Tetragonal SrRuP from first principles

The starting structure is a calculated one, made by putting other elements into a structure from the Materials Project or the Crystallography Open Database and relaxing it with the learned potential PET-OMat.

Method
We optimised the atoms and lattice with plane-wave r2SCAN in our DFT code, keeping the symmetry. For comparison we relaxed it with PBEsol (our DFT code).

Computing times, on virtual CPUs of a shared AMD EPYC server
Method | k-points | One run
r2SCAN (our DFT code) | 9×9×4 | 28 s on 1 CPU
PBEsol (our DFT code) | 9×9×4 | 18 s on 1 CPU
SCAN (GPAW) | 9×9×4 | not given
HSE06 (our DFT code) | 7×7×3 | 44 s on 2 CPUs
HISS (our DFT code) | 7×7×3 | 49 s on 2 CPUs
PBEsol+DMFT (w2dynamics) | 8×8×4 | not given
One run is the wall time to compute the 6-atom cell from scratch, at fixed geometry with those k-points, plus any analysis of its bands, orbitals and charges, which differs between methods. DMFT's k-points and times are for primitive cells, which can have fewer atoms, and one run covers its bands and all the iterations of its loop.

The formation energy's elemental references include orthorhombic P. The plasma energy is the unscreened one, from the bands' slopes on the Fermi surface, which was sampled on a fine grid of its own, and not on the k-mesh. It is not the plasmon's energy, which is shifted by transitions between bands. Among metals that have been measured, Drude fits to optical data mostly come within 10% of such values for simple and noble metals. They are up to about 40% lower for transition metals and their compounds, and lower still for strongly correlated ones. The mean over directions is a root mean square, and can be far from the value in any one direction: here the values in the basal plane and along c differ by a factor of up to 1.6. The resistivity is only the part that phonons cause in a perfect, ordered crystal, by the Boltzmann equation with harmonic phonons and no thermal expansion. In tests, half of 74 compounds measured 1.1 to 2 times r2SCAN's value, or 1.2 to 2.1 times PBEsol's, in part from their defects. A quarter measured more, carbides often several times as much, and a few about a third less than was computed. The mean over directions is the inverse of the mean conductivity, and is near a polycrystal's value.

Structure
Tetragonal, P4/nmm (No. 129, origin choice 1), with a = 4.019 Å, c = 9.086 Å
P 2c (0, 1/2, 0.129)
Sr 2c (1/2, 0, 0.295)
Ru 2a (0, 0, 0)

Properties
Property | r2SCAN | PBEsol
Formation energy (eV/atom) | −0.956 | −0.883
Volume per atom (Å³) | 24.46 | 23.43
Resistivity from phonons at 300 K (mean over directions), in μΩ cm | 33.4 | 42.0
Drude plasma energy (mean over directions), in eV | 2.72 | 2.79

It has no band gap in r2SCAN. It has none in HSE06 or HISS either. Dynamical mean-field theory (PBEsol+DMFT in w2dynamics; U = 4.7 eV and J = 0.62 eV on Ru d; a static U of 2 eV on P p) describes the paramagnet at 600 K. Such results depend on U and J, and some true Mott insulators stay metals. The paramagnet is a Fermi liquid. It has a mass enhancement of 1.1 and no large unscreened d moment.

Stability
At 0 K, r2SCAN finds no imaginary vibration in a supercell of 108 atoms.